Monoclinic WMo2ReSe8 from first principles

The starting structure is that of MoSe2 (R3m), with 1/4 of the Mo replaced by W and 1/4 of the Mo replaced by Re in one ordered arrangement.

Method
Structure relaxed by r2SCAN+D3(BJ) in our DFT code. Also run on that structure: the hybrid HSE06+D3(BJ) (our DFT code). Relaxed separately: rVV10 (our DFT code).

Computing times, on virtual CPUs of a shared AMD EPYC server
Method | k-points | One run
r2SCAN+D3(BJ) (our DFT code) | 4×9×3 | 2.4 min on 1 CPU
r2SCAN+D3(BJ) (VASP) | 4×9×3 | not given
rVV10 (our DFT code) | 4×9×3 | 90 s on 1 CPU
r2SCAN+D3(BJ)-ATM (our DFT code) | 4×9×3 | 1.7 min on 1 CPU
TM (VASP) | 4×9×3 | not given
HSE06+D3(BJ) (our DFT code) | 4×9×3 | 1.7 min on 6 CPUs
One run is the wall time to compute the 12-atom cell from scratch, at fixed geometry with those k-points, plus any analysis of its bands, orbitals and charges, which differs between methods.

HSE06+D3(BJ) tends to make a metal's bands too wide and its moments too large, so a GGA is often nearer to measurement. The density of states is a broadened average over interpolated bands, and can be 20% or more from the value at the Fermi level itself.

Properties
Formation energy (eV/atom): r2SCAN+D3(BJ) gives −0.559, rVV10 gives −0.413
Volume per atom (Å³): r2SCAN+D3(BJ) gives 20.48, rVV10 gives 21.19
Bulk modulus (GPa): rVV10 gives 41
Density of states within 0.4 eV of E_F (states/eV per atom): r2SCAN+D3(BJ) gives 0.45, HSE06+D3(BJ) gives 0.28, rVV10 gives 0.52

It has no band gap in r2SCAN+D3(BJ), and the states at the Fermi level are mainly Re d and Mo d. It has none in HSE06+D3(BJ) either.

Stability
At 0 K, rVV10 finds no imaginary vibration at the zone centre.

Structure
data_WMo2ReSe8
_symmetry_space_group_name_H-M 'Pm'
_symmetry_Int_Tables_number 6
_cell_length_a 7.485
_cell_length_b 3.337
_cell_length_c 9.987
_cell_angle_alpha 90
_cell_angle_beta 99.93
_cell_angle_gamma 90
loop_
_atom_site_label
_atom_site_fract_x
_atom_site_fract_y
_atom_site_fract_z
Se1 0.161 0 0.4167
Se2 0.5024 0 0.2473
Se3 0.6622 0 0.9196
Se4 0.0061 0 0.749
Se5 0.9177 0.5 0.1689
Se6 0.2529 0.5 0.0025
Se7 0.4126 0.5 0.6673
Se8 0.7523 0.5 0.4982
Mo1 0.6672 0 0.6675
Mo2 0.4136 0.5 0.4141
W1 0.9159 0.5 0.9161
Re1 0.1667 0 0.1673